WMo2N3 (Cm)

WMo2N3 was derived from WMo2N3 (C2/m; itself made from MoN by substitution) by rearranging the Mo and W atoms into a pattern of space group Cm.

How was it computed?
Structure relaxed by r2SCAN in the program VASP. Relaxed separately: PBE (VASP) and the machine-learned potential PET-OMAD-S.

Computing times, on virtual CPUs of a shared server
Method | k-points | One run
r2SCAN (VASP) | 11×11×5 | not given
r2SCAN (GPAW) | 11×11×5 | 35 min on 8 CPUs
PBE (VASP) | 11×11×5 | not given
LAK (VASP) | 11×11×5 | not given
PET-OMAD-S | n/a | under 1 s on 1 CPU
One run is the wall time to compute the 12-atom cell from scratch, at fixed geometry with those k-points, plus any analysis of its bands, orbitals and charges, which differs between methods.

A machine-learned potential finds that this structure, once disturbed, distorts and gains at least 10 meV per atom. The density of states is a broadened average over interpolated bands, and can be 20% or more from the value at the Fermi level itself. The k-mesh alone can make changes of about 3% in the density of states, so its trend here is hardly resolved.

What does the calculation predict?
Method | Formation energy (eV/atom) | Volume per atom (Å³) | Bulk modulus (GPa) | Density of states within 0.4 eV of E_F (states/eV per atom)
r2SCAN | −0.436 | 10.04 | n/a | 0.44
PBE | −0.348 | 10.13 | n/a | 0.47
PET-OMAD-S | −0.551 | 9.85 | 355 | n/a

It has no band gap in r2SCAN, and the states at the Fermi level are mainly Mo d and W d.

What is known of its stability?
At 0 K, PET-OMAD-S finds it unstable, with imaginary vibration in a supercell of 24 atoms (down to 52i cm⁻¹).

Where are the atoms?
data_WMo2N3
_symmetry_space_group_name_H-M 'Cm'
_symmetry_Int_Tables_number 8
_cell_length_a 12.454
_cell_length_b 2.846
_cell_length_c 7.556
_cell_angle_alpha 90
_cell_angle_beta 115.88
_cell_angle_gamma 90
loop_
_atom_site_label
_atom_site_fract_x
_atom_site_fract_y
_atom_site_fract_z
N1 0.4724 0 0.192
N2 0.8614 0 0.4723
N3 0.14 0 0.5302
N4 0.5302 0 0.808
N5 0.8056 0 0.8619
N6 0.1927 0 0.1359
Mo1 0.8332 0 0.1689
Mo2 0.6674 0 0.3346
Mo3 0.3343 0 0.6654
W1 0.1676 0 0.8325
W2 0.9994 0 0.9999
Mo4 0.5001 0 0.4982